Relaxed structures: Pb5S3Se2

A uniaxial stress strained Pb5S3Se2 along [0001]. Positive strain is tensile. Indices refer to the conventional cell of the ordered crystal (R-3m). On the cubic axes of the simpler crystal in which S and Se aren't told apart, [0001] is of the type <111>. The atoms and the rest of the lattice relaxed, so that the only stress is the imposed one.

Pb5S3Se2 (R-3m), relaxed in LDA (VASP):
{"group": "R-3m", "cell": {"a": 4.194, "c": 51.349}, "sites": [["Pb", "3a", 0, 0, 0], ["Pb", "6c", 0, 0, 0.199], ["Pb", "6c", 0, 0, 0.4031], ["S", "3b", 0, 0, 0.5], ["S", "6c", 0, 0, 0.102], ["Se", "6c", 0, 0, 0.2985]]}

Pb5S3Se2 (R-3m), relaxed in BEEF-vdW (VASP):
{"group": "R-3m", "cell": {"a": 4.343, "c": 53.22}, "sites": [["Pb", "3a", 0, 0, 0], ["Pb", "6c", 0, 0, 0.199], ["Pb", "6c", 0, 0, 0.403], ["S", "3b", 0, 0, 0.5], ["S", "6c", 0, 0, 0.1019], ["Se", "6c", 0, 0, 0.2985]]}

Pb5S3Se2 (R-3m), relaxed in r2SCAN+rVV10 (our DFT code):
{"group": "R-3m", "cell": {"a": 4.257, "c": 52.128}, "sites": [["Pb", "3a", 0, 0, 0], ["Pb", "6c", 0, 0, 0.199], ["Pb", "6c", 0, 0, 0.4029], ["S", "3b", 0, 0, 0.5], ["S", "6c", 0, 0, 0.1019], ["Se", "6c", 0, 0, 0.2986]]}

Pb5S3Se2 (R-3m), relaxed in HSE06 (our DFT code):
{"group": "R-3m", "cell": {"a": 4.276, "c": 52.415}, "sites": [["Pb", "3a", 0, 0, 0], ["Pb", "6c", 0, 0, 0.1991], ["Pb", "6c", 0, 0, 0.4029], ["S", "3b", 0, 0, 0.5], ["S", "6c", 0, 0, 0.1018], ["Se", "6c", 0, 0, 0.2986]]}

Pb5S3Se2 (R-3m), relaxed in CAM-B3LYP (our DFT code):
{"group": "R-3m", "cell": {"a": 4.318, "c": 52.916}, "sites": [["Pb", "3a", 0, 0, 0], ["Pb", "6c", 0, 0, 0.1991], ["Pb", "6c", 0, 0, 0.4027], ["S", "3b", 0, 0, 0.5], ["S", "6c", 0, 0, 0.1017], ["Se", "6c", 0, 0, 0.2987]]}

Pb5S3Se2 (R-3m), relaxed in optB88-vdW (CP2K):
{"group": "R-3m", "cell": {"a": 4.355, "c": 53.348}, "sites": [["Pb", "3a", 0, 0, 0], ["Pb", "6c", 0, 0, 0.1991], ["Pb", "6c", 0, 0, 0.4028], ["S", "3b", 0, 0, 0.5], ["S", "6c", 0, 0, 0.1018], ["Se", "6c", 0, 0, 0.2986]]}

Pb5S3Se2 (R-3m), -1.5% uniaxial strain along [0001], relaxed in r2SCAN (our DFT code):
{"group": "R-3m", "cell": {"a": 4.304, "c": 51.655}, "sites": [["Pb", "3a", 0, 0, 0], ["Pb", "6c", 0, 0, 0.199], ["Pb", "6c", 0, 0, 0.403], ["S", "3b", 0, 0, 0.5], ["S", "6c", 0, 0, 0.1019], ["Se", "6c", 0, 0, 0.2985]]}

Pb5S3Se2 (R-3m), -1.5% uniaxial strain along [0001], relaxed in PBEsol (our DFT code):
{"group": "R-3m", "cell": {"a": 4.252, "c": 51.019}, "sites": [["Pb", "3a", 0, 0, 0], ["Pb", "6c", 0, 0, 0.199], ["Pb", "6c", 0, 0, 0.4031], ["S", "3b", 0, 0, 0.5], ["S", "6c", 0, 0, 0.102], ["Se", "6c", 0, 0, 0.2985]]}

Pb5S3Se2 (R-3m), -1.5% uniaxial strain along [0001], relaxed in LDA (VASP):
{"group": "R-3m", "cell": {"a": 4.217, "c": 50.578}, "sites": [["Pb", "3a", 0, 0, 0], ["Pb", "6c", 0, 0, 0.199], ["Pb", "6c", 0, 0, 0.4032], ["S", "3b", 0, 0, 0.5], ["S", "6c", 0, 0, 0.102], ["Se", "6c", 0, 0, 0.2985]]}

Pb5S3Se2 (R-3m), -1.5% uniaxial strain along [0001], relaxed in BEEF-vdW (VASP):
{"group": "R-3m", "cell": {"a": 4.365, "c": 52.421}, "sites": [["Pb", "3a", 0, 0, 0], ["Pb", "6c", 0, 0, 0.199], ["Pb", "6c", 0, 0, 0.4031], ["S", "3b", 0, 0, 0.5], ["S", "6c", 0, 0, 0.102], ["Se", "6c", 0, 0, 0.2985]]}

Pb5S3Se2 (R-3m), -1.5% uniaxial strain along [0001], relaxed in r2SCAN+rVV10 (our DFT code):
{"group": "R-3m", "cell": {"a": 4.28, "c": 51.341}, "sites": [["Pb", "3a", 0, 0, 0], ["Pb", "6c", 0, 0, 0.199], ["Pb", "6c", 0, 0, 0.403], ["S", "3b", 0, 0, 0.5], ["S", "6c", 0, 0, 0.1019], ["Se", "6c", 0, 0, 0.2985]]}

Pb5S3Se2 (R-3m), -1.5% uniaxial strain along [0001], relaxed in HSE06 (our DFT code):
{"group": "R-3m", "cell": {"a": 4.298, "c": 51.619}, "sites": [["Pb", "3a", 0, 0, 0], ["Pb", "6c", 0, 0, 0.1991], ["Pb", "6c", 0, 0, 0.4029], ["S", "3b", 0, 0, 0.5], ["S", "6c", 0, 0, 0.1019], ["Se", "6c", 0, 0, 0.2986]]}

Pb5S3Se2 (R-3m), -1.5% uniaxial strain along [0001], relaxed in CAM-B3LYP (our DFT code):
{"group": "R-3m", "cell": {"a": 4.339, "c": 52.136}, "sites": [["Pb", "3a", 0, 0, 0], ["Pb", "6c", 0, 0, 0.1991], ["Pb", "6c", 0, 0, 0.4027], ["S", "3b", 0, 0, 0.5], ["S", "6c", 0, 0, 0.1018], ["Se", "6c", 0, 0, 0.2987]]}

Pb5S3Se2 (R-3m), -1.5% uniaxial strain along [0001], relaxed in optB88-vdW (CP2K):
{"group": "R-3m", "cell": {"a": 4.377, "c": 52.548}, "sites": [["Pb", "3a", 0, 0, 0], ["Pb", "6c", 0, 0, 0.1991], ["Pb", "6c", 0, 0, 0.4029], ["S", "3b", 0, 0, 0.5], ["S", "6c", 0, 0, 0.1019], ["Se", "6c", 0, 0, 0.2986]]}

Pb5S3Se2 (R-3m), -3% uniaxial strain along [0001], relaxed in r2SCAN (our DFT code):
{"group": "R-3m", "cell": {"a": 4.326, "c": 50.869}, "sites": [["Pb", "3a", 0, 0, 0], ["Pb", "6c", 0, 0, 0.199], ["Pb", "6c", 0, 0, 0.403], ["S", "3b", 0, 0, 0.5], ["S", "6c", 0, 0, 0.1019], ["Se", "6c", 0, 0, 0.2985]]}

Pb5S3Se2 (R-3m), -3% uniaxial strain along [0001], relaxed in PBEsol (our DFT code):
{"group": "R-3m", "cell": {"a": 4.275, "c": 50.242}, "sites": [["Pb", "3a", 0, 0, 0], ["Pb", "6c", 0, 0, 0.199], ["Pb", "6c", 0, 0, 0.4032], ["S", "3b", 0, 0, 0.5], ["S", "6c", 0, 0, 0.102], ["Se", "6c", 0, 0, 0.2985]]}

Pb5S3Se2 (R-3m), -3% uniaxial strain along [0001], relaxed in LDA (VASP):
{"group": "R-3m", "cell": {"a": 4.24, "c": 49.808}, "sites": [["Pb", "3a", 0, 0, 0], ["Pb", "6c", 0, 0, 0.1989], ["Pb", "6c", 0, 0, 0.4032], ["S", "3b", 0, 0, 0.5], ["S", "6c", 0, 0, 0.1021], ["Se", "6c", 0, 0, 0.2984]]}

Pb5S3Se2 (R-3m), -3% uniaxial strain along [0001], relaxed in BEEF-vdW (VASP):
{"group": "R-3m", "cell": {"a": 4.388, "c": 51.622}, "sites": [["Pb", "3a", 0, 0, 0], ["Pb", "6c", 0, 0, 0.199], ["Pb", "6c", 0, 0, 0.4031], ["S", "3b", 0, 0, 0.5], ["S", "6c", 0, 0, 0.102], ["Se", "6c", 0, 0, 0.2985]]}

Pb5S3Se2 (R-3m), -3% uniaxial strain along [0001], relaxed in r2SCAN+rVV10 (our DFT code):
{"group": "R-3m", "cell": {"a": 4.303, "c": 50.559}, "sites": [["Pb", "3a", 0, 0, 0], ["Pb", "6c", 0, 0, 0.199], ["Pb", "6c", 0, 0, 0.4031], ["S", "3b", 0, 0, 0.5], ["S", "6c", 0, 0, 0.102], ["Se", "6c", 0, 0, 0.2985]]}

Pb5S3Se2 (R-3m), -3% uniaxial strain along [0001], relaxed in HSE06 (our DFT code):
{"group": "R-3m", "cell": {"a": 4.32, "c": 50.833}, "sites": [["Pb", "3a", 0, 0, 0], ["Pb", "6c", 0, 0, 0.199], ["Pb", "6c", 0, 0, 0.403], ["S", "3b", 0, 0, 0.5], ["S", "6c", 0, 0, 0.1019], ["Se", "6c", 0, 0, 0.2986]]}

Pb5S3Se2 (R-3m), -3% uniaxial strain along [0001], relaxed in CAM-B3LYP (our DFT code):
{"group": "R-3m", "cell": {"a": 4.36, "c": 51.342}, "sites": [["Pb", "3a", 0, 0, 0], ["Pb", "6c", 0, 0, 0.1991], ["Pb", "6c", 0, 0, 0.4028], ["S", "3b", 0, 0, 0.5], ["S", "6c", 0, 0, 0.1018], ["Se", "6c", 0, 0, 0.2986]]}

Pb5S3Se2 (R-3m), -3% uniaxial strain along [0001], relaxed in optB88-vdW (CP2K):
{"group": "R-3m", "cell": {"a": 4.4, "c": 51.747}, "sites": [["Pb", "3a", 0, 0, 0], ["Pb", "6c", 0, 0, 0.199], ["Pb", "6c", 0, 0, 0.4029], ["S", "3b", 0, 0, 0.5], ["S", "6c", 0, 0, 0.1019], ["Se", "6c", 0, 0, 0.2986]]}

Pb5S3Se2 (R-3m), -4.5% uniaxial strain along [0001], relaxed in r2SCAN (our DFT code):
{"group": "R-3m", "cell": {"a": 4.35, "c": 50.082}, "sites": [["Pb", "3a", 0, 0, 0], ["Pb", "6c", 0, 0, 0.199], ["Pb", "6c", 0, 0, 0.4031], ["S", "3b", 0, 0, 0.5], ["S", "6c", 0, 0, 0.102], ["Se", "6c", 0, 0, 0.2985]]}

Pb5S3Se2 (R-3m), -4.5% uniaxial strain along [0001], relaxed in PBEsol (our DFT code):
{"group": "R-3m", "cell": {"a": 4.298, "c": 49.465}, "sites": [["Pb", "3a", 0, 0, 0], ["Pb", "6c", 0, 0, 0.1989], ["Pb", "6c", 0, 0, 0.4033], ["S", "3b", 0, 0, 0.5], ["S", "6c", 0, 0, 0.1021], ["Se", "6c", 0, 0, 0.2984]]}

Pb5S3Se2 (R-3m), -4.5% uniaxial strain along [0001], relaxed in LDA (VASP):
{"group": "R-3m", "cell": {"a": 4.265, "c": 49.037}, "sites": [["Pb", "3a", 0, 0, 0], ["Pb", "6c", 0, 0, 0.1989], ["Pb", "6c", 0, 0, 0.4033], ["S", "3b", 0, 0, 0.5], ["S", "6c", 0, 0, 0.1021], ["Se", "6c", 0, 0, 0.2984]]}

Pb5S3Se2 (R-3m), -4.5% uniaxial strain along [0001], relaxed in BEEF-vdW (VASP):
{"group": "R-3m", "cell": {"a": 4.411, "c": 50.824}, "sites": [["Pb", "3a", 0, 0, 0], ["Pb", "6c", 0, 0, 0.199], ["Pb", "6c", 0, 0, 0.4032], ["S", "3b", 0, 0, 0.5], ["S", "6c", 0, 0, 0.102], ["Se", "6c", 0, 0, 0.2984]]}

Pb5S3Se2 (R-3m), -4.5% uniaxial strain along [0001], relaxed in r2SCAN+rVV10 (our DFT code):
{"group": "R-3m", "cell": {"a": 4.327, "c": 49.777}, "sites": [["Pb", "3a", 0, 0, 0], ["Pb", "6c", 0, 0, 0.199], ["Pb", "6c", 0, 0, 0.4032], ["S", "3b", 0, 0, 0.5], ["S", "6c", 0, 0, 0.102], ["Se", "6c", 0, 0, 0.2985]]}

Pb5S3Se2 (R-3m), -4.5% uniaxial strain along [0001], relaxed in HSE06 (our DFT code):
{"group": "R-3m", "cell": {"a": 4.343, "c": 50.047}, "sites": [["Pb", "3a", 0, 0, 0], ["Pb", "6c", 0, 0, 0.199], ["Pb", "6c", 0, 0, 0.4031], ["S", "3b", 0, 0, 0.5], ["S", "6c", 0, 0, 0.102], ["Se", "6c", 0, 0, 0.2985]]}

Pb5S3Se2 (R-3m), -4.5% uniaxial strain along [0001], relaxed in CAM-B3LYP (our DFT code):
{"group": "R-3m", "cell": {"a": 4.383, "c": 50.548}, "sites": [["Pb", "3a", 0, 0, 0], ["Pb", "6c", 0, 0, 0.1991], ["Pb", "6c", 0, 0, 0.4028], ["S", "3b", 0, 0, 0.5], ["S", "6c", 0, 0, 0.1019], ["Se", "6c", 0, 0, 0.2986]]}

Pb5S3Se2 (R-3m), -4.5% uniaxial strain along [0001], relaxed in optB88-vdW (CP2K):
{"group": "R-3m", "cell": {"a": 4.423, "c": 50.947}, "sites": [["Pb", "3a", 0, 0, 0], ["Pb", "6c", 0, 0, 0.199], ["Pb", "6c", 0, 0, 0.403], ["S", "3b", 0, 0, 0.5], ["S", "6c", 0, 0, 0.1019], ["Se", "6c", 0, 0, 0.2985]]}

Pb5S3Se2 (R-3m), -4.5% uniaxial strain along [0001], other dimensions held, relaxed in r2SCAN (our DFT code):
{"group": "R-3m", "cell": {"a": 4.281, "c": 50.082}, "sites": [["Pb", "3a", 0, 0, 0], ["Pb", "6c", 0, 0, 0.199], ["Pb", "6c", 0, 0, 0.4031], ["S", "3b", 0, 0, 0.5], ["S", "6c", 0, 0, 0.102], ["Se", "6c", 0, 0, 0.2985]]}

Pb5S3Se2 (R-3m), -4.5% uniaxial strain along [0001], other dimensions held, relaxed in PBEsol (our DFT code):
{"group": "R-3m", "cell": {"a": 4.229, "c": 49.465}, "sites": [["Pb", "3a", 0, 0, 0], ["Pb", "6c", 0, 0, 0.1989], ["Pb", "6c", 0, 0, 0.4033], ["S", "3b", 0, 0, 0.5], ["S", "6c", 0, 0, 0.1021], ["Se", "6c", 0, 0, 0.2984]]}

Pb5S3Se2 (R-3m), -4.5% uniaxial strain along [0001], other dimensions held, relaxed in LDA (VASP):
{"group": "R-3m", "cell": {"a": 4.194, "c": 49.037}, "sites": [["Pb", "3a", 0, 0, 0], ["Pb", "6c", 0, 0, 0.1989], ["Pb", "6c", 0, 0, 0.4033], ["S", "3b", 0, 0, 0.5], ["S", "6c", 0, 0, 0.1021], ["Se", "6c", 0, 0, 0.2984]]}

Pb5S3Se2 (R-3m), -4.5% uniaxial strain along [0001], other dimensions held, relaxed in BEEF-vdW (VASP):
{"group": "R-3m", "cell": {"a": 4.343, "c": 50.824}, "sites": [["Pb", "3a", 0, 0, 0], ["Pb", "6c", 0, 0, 0.199], ["Pb", "6c", 0, 0, 0.4032], ["S", "3b", 0, 0, 0.5], ["S", "6c", 0, 0, 0.102], ["Se", "6c", 0, 0, 0.2985]]}

Pb5S3Se2 (R-3m), -4.5% uniaxial strain along [0001], other dimensions held, relaxed in r2SCAN+rVV10 (our DFT code):
{"group": "R-3m", "cell": {"a": 4.257, "c": 49.777}, "sites": [["Pb", "3a", 0, 0, 0], ["Pb", "6c", 0, 0, 0.199], ["Pb", "6c", 0, 0, 0.4032], ["S", "3b", 0, 0, 0.5], ["S", "6c", 0, 0, 0.102], ["Se", "6c", 0, 0, 0.2985]]}

Pb5S3Se2 (R-3m), -4.5% uniaxial strain along [0001], other dimensions held, relaxed in HSE06 (our DFT code):
{"group": "R-3m", "cell": {"a": 4.276, "c": 50.047}, "sites": [["Pb", "3a", 0, 0, 0], ["Pb", "6c", 0, 0, 0.199], ["Pb", "6c", 0, 0, 0.4031], ["S", "3b", 0, 0, 0.5], ["S", "6c", 0, 0, 0.102], ["Se", "6c", 0, 0, 0.2985]]}

Pb5S3Se2 (R-3m), -4.5% uniaxial strain along [0001], other dimensions held, relaxed in CAM-B3LYP (our DFT code):
{"group": "R-3m", "cell": {"a": 4.318, "c": 50.548}, "sites": [["Pb", "3a", 0, 0, 0], ["Pb", "6c", 0, 0, 0.1991], ["Pb", "6c", 0, 0, 0.4029], ["S", "3b", 0, 0, 0.5], ["S", "6c", 0, 0, 0.1019], ["Se", "6c", 0, 0, 0.2986]]}

Pb5S3Se2 (R-3m), -4.5% uniaxial strain along [0001], other dimensions held, relaxed in optB88-vdW (CP2K):
{"group": "R-3m", "cell": {"a": 4.355, "c": 50.947}, "sites": [["Pb", "3a", 0, 0, 0], ["Pb", "6c", 0, 0, 0.199], ["Pb", "6c", 0, 0, 0.403], ["S", "3b", 0, 0, 0.5], ["S", "6c", 0, 0, 0.1019], ["Se", "6c", 0, 0, 0.2985]]}
